Relaxed structures: InGaN2

In InGaN2, one Ga atom in 8 was replaced by Al, Sn or Hg. All runs used one cell of 32 atoms, in which the atoms and the lattice relaxed.

Al substituting for Ga in InGaN2 (P-4m2), 1 in 8, relaxed in PBEsol (VASP):
{"group": "I-42m", "cell": {"a": 9.421, "c": 9.551}, "sites": [["Al", "2b", 0, 0, 0.5], ["Ga", "2a", 0, 0, 0], ["Ga", "4c", 0, 0.5, 0], ["Ga", "8i", 0.2492, 0.2492, 0.5002], ["In", "16j", 0.0004, 0.2493, 0.7494], ["N", "8i", 0.1219, 0.1219, 0.6071], ["N", "8i", 0.1254, 0.1254, 0.1099], ["N", "16j", 0.1249, 0.3748, 0.8898]]}

Sn substituting for Ga in InGaN2 (P-4m2), 1 in 8, relaxed in PBEsol (VASP):
{"group": "I-42m", "cell": {"a": 9.51, "c": 9.654}, "sites": [["Ga", "2a", 0, 0, 0], ["Ga", "4c", 0, 0.5, 0], ["Ga", "8i", 0.2469, 0.2469, 0.9988], ["In", "16j", 0.0016, 0.253, 0.2466], ["N", "8i", 0.124, 0.124, 0.1097], ["N", "8i", 0.1315, 0.1315, 0.6165], ["N", "16j", 0.1241, 0.3743, 0.3909], ["Sn", "2b", 0, 0, 0.5]]}

Hg substituting for Ga in InGaN2 (P-4m2), 1 in 8, relaxed in PBEsol (VASP):
{"group": "I-42m", "cell": {"a": 9.552, "c": 9.562}, "sites": [["Ga", "2a", 0, 0, 0], ["Ga", "4c", 0, 0.5, 0], ["Ga", "8i", 0.2444, 0.2444, 0.0004], ["Hg", "2b", 0, 0, 0.5], ["In", "16j", 0.0015, 0.2523, 0.2499], ["N", "8i", 0.1214, 0.1214, 0.112], ["N", "8i", 0.1432, 0.1432, 0.6233], ["N", "16j", 0.1242, 0.3751, 0.8915]]}
